Relaxed structures: WMo3S8

Biaxial strain was applied to WMo3S8 in the (001) plane. Positive strain is tensile. Indices refer to the conventional cell of the ordered crystal (Pmm2). On the hexagonal axes of the simpler crystal in which Mo and W aren't told apart, (001) is of the type {10-10}. The atoms and the rest of the lattice relaxed, so that the only stress is the imposed one.

WMo3S8 (Pmm2), +0.8% biaxial strain in the (001) plane, relaxed in PBE+D3(BJ) (VASP):
{"group": "Pmm2", "cell": {"a": 3.175, "b": 12.182, "c": 5.444}, "sites": [["Mo", "1a", 0, 0, 0.8336], ["Mo", "1b", 0, 0.5, 0.1673], ["Mo", "1c", 0.5, 0, 0.3336], ["S", "2g", 0, 0.1283, 0.1676], ["S", "2g", 0, 0.3713, 0.8325], ["S", "2h", 0.5, 0.1283, 0.6675], ["S", "2h", 0.5, 0.3712, 0.3325], ["W", "1d", 0.5, 0.5, 0.6655]]}

WMo3S8 (Pmm2), +1.6% biaxial strain in the (001) plane, relaxed in PBE+D3(BJ) (VASP):
{"group": "Pmm2", "cell": {"a": 3.2, "b": 12.279, "c": 5.433}, "sites": [["Mo", "1a", 0, 0, 0.8342], ["Mo", "1b", 0, 0.5, 0.1667], ["Mo", "1c", 0.5, 0, 0.3341], ["S", "2g", 0, 0.1271, 0.1687], ["S", "2g", 0, 0.3725, 0.8313], ["S", "2h", 0.5, 0.1271, 0.6687], ["S", "2h", 0.5, 0.3724, 0.3314], ["W", "1d", 0.5, 0.5, 0.665]]}

WMo3S8 (Pmm2), +2.4% biaxial strain in the (001) plane, relaxed in PBE+D3(BJ) (VASP):
{"group": "Pmm2", "cell": {"a": 3.225, "b": 12.375, "c": 5.421}, "sites": [["Mo", "1a", 0, 0, 0.8347], ["Mo", "1b", 0, 0.5, 0.1661], ["Mo", "1c", 0.5, 0, 0.3347], ["S", "2g", 0, 0.126, 0.1698], ["S", "2g", 0, 0.3736, 0.8301], ["S", "2h", 0.5, 0.126, 0.6698], ["S", "2h", 0.5, 0.3736, 0.3302], ["W", "1d", 0.5, 0.5, 0.6645]]}

WMo3S8 (Pmm2), +2.4% biaxial strain in the (001) plane, other dimensions held, relaxed in PBE+D3(BJ) (VASP):
{"group": "Pmm2", "cell": {"a": 3.225, "b": 12.375, "c": 5.456}, "sites": [["Mo", "1a", 0, 0, 0.8343], ["Mo", "1b", 0, 0.5, 0.1666], ["Mo", "1c", 0.5, 0, 0.3342], ["S", "2g", 0, 0.1257, 0.169], ["S", "2g", 0, 0.3739, 0.8309], ["S", "2h", 0.5, 0.1257, 0.669], ["S", "2h", 0.5, 0.3739, 0.3312], ["W", "1d", 0.5, 0.5, 0.6648]]}
